RbBaSbCl6 (P312)

RbBaSbCl6 was built from RbCaSbI6 (P312) by replacing I by Cl, then replacing Ca by Ba.

Method
We optimised the atoms and lattice with plane-wave HSE06 in our DFT code, keeping the symmetry. For comparison we relaxed it with r2SCAN (our DFT code) and the machine-learned potential PET-OMAD-S+D3(BJ).

Computing times, on virtual CPUs of a shared AMD EPYC server
Method | k-points | One run
HSE06 (our DFT code) | 4×4×3 | 75 s on 2 CPUs
r2SCAN (our DFT code) | 4×4×3 | 43 s on 1 CPU
r2SCAN+rVV10 (our DFT code) | 4×4×3 | 41 s on 1 CPU
MS-B86bl (VASP) | 4×4×3 | not given
r2SCAN0 (our DFT code) | 3×3×3 | 86 s on 2 CPUs
HSE06+BSE (VASP) | 4×4×3 | not given
PET-OMAD-S+D3(BJ) | n/a | under 1 s on 1 CPU
One run is the wall time to compute the 9-atom cell from scratch, at fixed geometry with those k-points, plus any analysis of its bands, orbitals and charges, which differs between methods. Semilocal runs correct the energies, forces and stresses of r2SCAN0 (our DFT code) for a coarse k-mesh, and a single run's time leaves them out. The time of a method with +BSE in its name includes its semilocal bands and screening, but not the run whose gap it borrows.

Spin-orbit coupling is left out of the properties listed below, though the crystal holds Sb.

Structure
The crystal is trigonal (P312). Its primitive cell in extended XYZ format, in Å:
9
Lattice="-3.7897 -6.564 0 7.5795 0 0 0 0 6.9527" pbc="T T T"
Ba 3.79 -2.188 3.476
Rb 0 0 0
Sb 0 -4.376 3.476
Cl -1.156 -2.516 5.001
Cl -1.033 -6.307 5.001
Cl 2.189 -4.305 5.001
Cl 1.033 -6.307 1.952
Cl -2.189 -4.305 1.952
Cl 1.156 -2.516 1.952

Properties
Property | Method and value
Band gap (eV) | HSE06 gives 4.45, r2SCAN gives 3.87
Formation energy (eV/atom) | HSE06 gives −1.777, r2SCAN gives −1.896, PET-OMAD-S+D3(BJ) gives −1.759
Volume per atom (Å³) | HSE06 gives 38.43, r2SCAN gives 37.36, PET-OMAD-S+D3(BJ) gives 33.73
Bulk modulus (GPa) | PET-OMAD-S+D3(BJ) gives 16
Harmonic-mean electron mass (m_e) | r2SCAN gives 1.263

MS-B86bl in the program VASP disagrees on the harmonic-mean electron mass, giving 1.984 m_e. Excitons were added by the Bethe-Salpeter equation (HSE06+BSE, in VASP), on PBEsol bands moved rigidly to the gap of HSE06. In tests, such excitons' binding energies lay up to 35% above those of published calculations. The ions are held still. In a polar crystal their screening weakens the real binding, at times severalfold if it is well under 1 eV. The equation's k-mesh and limited bands can put its refractive index 5% off, or 10% near the absorption edge. HSE06's gap is often 1 to 3 eV too narrow in a wide-gap crystal, and about 1 eV in a thin film, which puts the excitons too low by as much, and an index up to 15% too high. In HSE06+BSE, the lowest direct exciton's binding energy is 1.29 eV, the lowest bright exciton's energy is 3.21 eV and the mean refractive index at 589 nm is 1.98. The binding energy counts from the smallest direct gap, and that exciton is bright.

Stability
At 0 K, HSE06 finds no imaginary vibration at the zone centre, though PBEsol in our DFT code finds a vibration that is very soft or unstable.